Relaxed structures: Cu2As2O7

Biaxial strain was applied to Cu2As2O7 in the (100) plane. Positive strain is tensile. Indices refer to the conventional cell of the ordered crystal (C2). The atoms and the rest of the lattice relaxed, so that the only stress is the imposed one.

Cu2As2O7 (C2), -2% biaxial strain in the (100) plane, spin-polarized, not the ground state, relaxed in PBE:
{"group": "C2", "cell": {"a": 7.585, "b": 8.181, "c": 4.924, "beta": 111.53}, "sites": [["As", "4c", 0.1968, 0.9931, 0.4103], ["Cu", "2a", 0, 0.3182, 0], ["Cu", "2a", 0, 0.6914, 0], ["O", "2b", 0, 0.9373, 0.5], ["O", "4c", 0.1096, 0.5028, 0.2658], ["O", "4c", 0.1866, 0.1755, 0.2491], ["O", "4c", 0.2084, 0.8387, 0.1887]]}

Cu2As2O7 (C2), -1% biaxial strain in the (100) plane, spin-polarized, not the ground state, relaxed in PBE:
{"group": "C2", "cell": {"a": 7.572, "b": 8.265, "c": 4.974, "beta": 112.33}, "sites": [["As", "4c", 0.196, 0.9936, 0.4092], ["Cu", "2a", 0, 0.3183, 0], ["Cu", "2a", 0, 0.6906, 0], ["O", "2b", 0, 0.9393, 0.5], ["O", "4c", 0.1087, 0.5025, 0.2654], ["O", "4c", 0.1862, 0.1741, 0.2489], ["O", "4c", 0.2072, 0.8393, 0.192]]}

Cu2As2O7 (C2), +1% biaxial strain in the (100) plane, spin-polarized, not the ground state, relaxed in PBE:
{"group": "C2", "cell": {"a": 7.575, "b": 8.432, "c": 5.074, "beta": 114.0}, "sites": [["As", "4c", 0.1936, 0.994, 0.408], ["Cu", "2a", 0, 0.3185, 0], ["Cu", "2a", 0, 0.6895, 0], ["O", "2b", 0, 0.9413, 0.5], ["O", "4c", 0.1072, 0.502, 0.2639], ["O", "4c", 0.1836, 0.1718, 0.2515], ["O", "4c", 0.2041, 0.8411, 0.1977]]}

Cu2As2O7 (C2), +2% biaxial strain in the (100) plane, spin-polarized, not the ground state, relaxed in PBE:
{"group": "C2", "cell": {"a": 7.592, "b": 8.515, "c": 5.125, "beta": 114.87}, "sites": [["As", "4c", 0.1921, 0.9941, 0.4079], ["Cu", "2a", 0, 0.3186, 0], ["Cu", "2a", 0, 0.6892, 0], ["O", "2b", 0, 0.9414, 0.5], ["O", "4c", 0.1068, 0.5018, 0.2629], ["O", "4c", 0.1816, 0.1709, 0.254], ["O", "4c", 0.2023, 0.8421, 0.2004]]}

Cu2As2O7 (C2), +2% biaxial strain in the (100) plane, other dimensions held, spin-polarized, not the ground state, relaxed in PBE:
{"group": "C2", "cell": {"a": 7.593, "b": 8.515, "c": 5.125, "beta": 113.57}, "sites": [["As", "4c", 0.1937, 0.9942, 0.4101], ["Cu", "2a", 0, 0.3179, 0], ["Cu", "2a", 0, 0.6904, 0], ["O", "2b", 0, 0.9403, 0.5], ["O", "4c", 0.1089, 0.502, 0.2636], ["O", "4c", 0.1807, 0.171, 0.2546], ["O", "4c", 0.2027, 0.8421, 0.2003]]}
